Relaxed structures from a DFT study of SnO2 (P42/mnm) with W on 2.08% of the Sn sites (5.7×10²⁰ cm⁻³); periodic array of neutral dopants, at the undoped r2SCAN lattice

They can include metastable forms, forms that only their symmetry keeps from distorting, and reference structures, such as a clean host or a free molecule. Many lattices were held, and may come from another functional.

A doped cell at another concentration (48 O, 23 Sn and 1 W atoms, net moment 1 μB), relaxed in r2SCAN on the undoped crystal's lattice:
72
Lattice="0 9.5187 0 -9.5187 0 0 4.7593 4.7593 9.6027" pbc="T T T"
Sn -4.759 0 0
W 0 -0.001 0
O -8.138 1.383 0
O -3.304 1.453 0
O -6.235 3.281 0
O -1.452 3.304 0
Sn -4.76 4.759 0
Sn 0 4.759 0
O -8.067 6.215 0
O -3.283 6.236 0
O -6.214 8.066 0
O -1.382 8.136 0
O -0.895 0.894 1.541
O -8.624 8.624 1.542
O -5.704 0.916 1.593
Sn -7.136 2.383 1.613
Sn -2.38 2.381 1.594
O -8.601 3.817 1.593
O -3.834 3.836 1.593
O -5.684 5.684 1.593
O -0.917 5.702 1.593
Sn -7.138 7.139 1.594
Sn -2.384 7.135 1.613
O -3.816 8.602 1.594
O -6.213 3.305 3.204
O -1.44 3.288 3.191
Sn -4.759 4.759 3.194
Sn 0 4.76 3.2
O -3.306 6.214 3.204
O 1.441 6.23 3.191
O -6.23 8.078 3.191
O -1.45 8.068 3.193
Sn -4.759 9.519 3.2
Sn 0 9.518 3.221
O -3.29 10.962 3.19
O 1.448 10.969 3.193
Sn -2.38 2.38 4.801
Sn 2.38 2.38 4.801
O -3.83 3.832 4.793
O 0.927 3.834 4.802
O -5.688 5.687 4.794
O -0.927 5.684 4.802
Sn -2.38 7.139 4.801
Sn 2.38 7.139 4.802
O -3.833 8.593 4.802
O 0.928 8.591 4.81
O -5.685 10.445 4.802
O -0.929 10.445 4.809
O -6.208 3.308 6.41
O -1.47 3.317 6.413
Sn -4.759 4.759 6.381
Sn 0 4.759 6.403
O -3.311 6.21 6.409
O 1.47 6.201 6.412
O -6.201 8.049 6.412
O -1.454 8.064 6.399
Sn -4.759 9.519 6.403
Sn -0.001 9.518 6.408
O -3.318 10.99 6.413
O 1.453 10.973 6.399
O -0.944 5.676 8.01
Sn -2.376 7.143 7.99
Sn 2.379 7.14 8.008
O -3.841 8.576 8.01
O 0.924 8.594 8.01
O -0.925 10.442 8.01
O 3.842 10.462 8.01
Sn -2.379 11.898 8.009
Sn 2.376 11.894 7.99
O 0.944 13.361 8.009
O 3.864 5.653 8.062
O -3.863 13.384 8.06

A doped cell (96 O, 47 Sn and 1 W atoms, net moment 1 μB), relaxed in r2SCAN on the undoped crystal's lattice:
144
Lattice="-9.5187 9.5187 0 -9.5187 -9.5187 0 9.5187 0 9.6027" pbc="T T T"
O -8.138 -8.138 0
O -10.966 -6.222 0
O -6.236 -6.236 0
Sn -9.522 -4.754 0
Sn -4.759 -4.759 0
O -12.824 -3.305 0
O -8.059 -3.313 0
O -3.282 -3.282 0
O -10.974 -1.456 0
O -6.206 -1.46 0
O -15.741 -1.448 0
O -1.381 -1.381 0
Sn -14.273 -0.003 0
Sn -9.519 0 0
Sn -4.765 0.003 0
W 0 0 0
O -3.296 1.448 0
O -12.831 1.46 0
O -8.063 1.456 0
O -10.979 3.313 0
O -6.214 3.305 0
Sn -9.515 4.754 0
Sn -4.759 4.759 0
O -8.071 6.222 0
O -0.893 0.893 1.543
O -8.626 8.626 1.543
Sn -7.134 -7.134 1.615
O -8.602 -5.709 1.591
O -10.443 -3.84 1.603
O -5.681 -3.838 1.596
Sn -11.899 -2.38 1.599
Sn -7.139 -2.38 1.599
Sn -2.385 -2.385 1.615
O -13.359 -0.924 1.603
O -8.592 -0.927 1.597
O -3.81 -0.917 1.591
O -15.227 0.917 1.591
O -10.445 0.927 1.597
O -5.678 0.924 1.603
Sn -11.899 2.38 1.599
Sn -7.139 2.38 1.599
Sn -2.382 2.382 1.595
O -13.357 3.838 1.596
O -8.594 3.84 1.603
O -3.833 3.833 1.599
O -10.436 5.709 1.591
O -5.686 5.686 1.599
Sn -7.136 7.136 1.595
O -6.214 -6.214 3.208
Sn -9.516 -4.763 3.201
Sn -4.759 -4.759 3.205
O -8.059 -3.312 3.198
O -3.305 -3.305 3.208
O -10.973 -1.454 3.198
O -6.206 -1.46 3.198
O -1.451 -1.451 3.197
Sn -14.282 0.003 3.201
Sn -9.519 0 3.191
Sn -4.755 -0.003 3.201
Sn 0 0 3.225
O -3.281 1.436 3.193
O -12.831 1.46 3.198
O -8.065 1.454 3.198
O 1.451 1.451 3.197
O -10.979 3.312 3.198
O -6.213 3.306 3.197
O -1.436 3.281 3.193
Sn -9.521 4.763 3.201
Sn -4.759 4.759 3.197
O -8.082 6.238 3.193
O -3.306 6.213 3.197
O -6.238 8.082 3.193
O -5.682 -8.591 4.804
Sn -2.381 -7.138 4.8
O -8.591 -5.682 4.804
O -3.833 -5.685 4.807
O -5.685 -3.833 4.807
O -0.928 -3.837 4.804
Sn -11.899 -2.38 4.793
Sn -7.138 -2.381 4.8
Sn -2.38 -2.38 4.81
Sn 2.381 -2.381 4.803
O -8.592 -0.926 4.793
O -3.837 -0.928 4.804
O 0.926 -0.926 4.81
O -10.445 0.926 4.793
O -5.682 0.928 4.799
O -0.926 0.926 4.81
Sn -7.139 2.38 4.793
Sn -2.381 2.381 4.803
Sn 2.38 2.38 4.81
O -8.591 3.837 4.799
O -3.833 3.833 4.796
O -5.685 5.685 4.796
O -0.928 5.682 4.799
O -3.837 8.591 4.799
O -3.281 -8.082 6.41
O -6.213 -6.213 6.406
O -1.436 -6.238 6.41
Sn -4.759 -4.759 6.405
Sn 0.003 -4.763 6.402
O -8.082 -3.281 6.41
O -3.306 -3.306 6.406
O 1.46 -3.312 6.404
O -10.969 -1.451 6.406
O -1.454 -1.454 6.404
O 3.312 -1.46 6.404
O -6.238 -1.436 6.41
Sn -9.519 0 6.378
Sn -4.763 0.003 6.402
Sn 0 0 6.412
Sn 4.763 -0.003 6.402
O -8.068 1.451 6.406
O -3.312 1.46 6.404
O 1.454 1.454 6.404
O -6.214 3.305 6.395
O -1.46 3.312 6.404
Sn -4.759 4.759 6.397
Sn -0.003 4.763 6.402
O -3.305 6.214 6.395
Sn -2.382 -7.136 8.007
O -3.833 -5.686 8.003
O 0.917 -5.709 8.012
O -5.686 -3.833 8.003
O -0.924 -3.84 8
O 3.838 -3.838 8.007
Sn -7.136 -2.382 8.007
Sn -2.38 -2.38 8.004
Sn 2.38 -2.38 8.003
O -3.84 -0.924 8
O 0.927 -0.927 8.006
O 5.709 -0.917 8.012
O -5.709 0.917 8.012
O -0.927 0.927 8.006
O 3.84 0.924 8
Sn -7.134 2.385 7.988
Sn -2.38 2.38 8.003
Sn 2.38 2.38 8.004
O -3.838 3.838 8.007
O 0.924 3.84 8
O -0.917 5.709 8.012
Sn -2.385 7.134 7.988
O -0.893 -8.626 8.06
O -8.626 -0.893 8.06
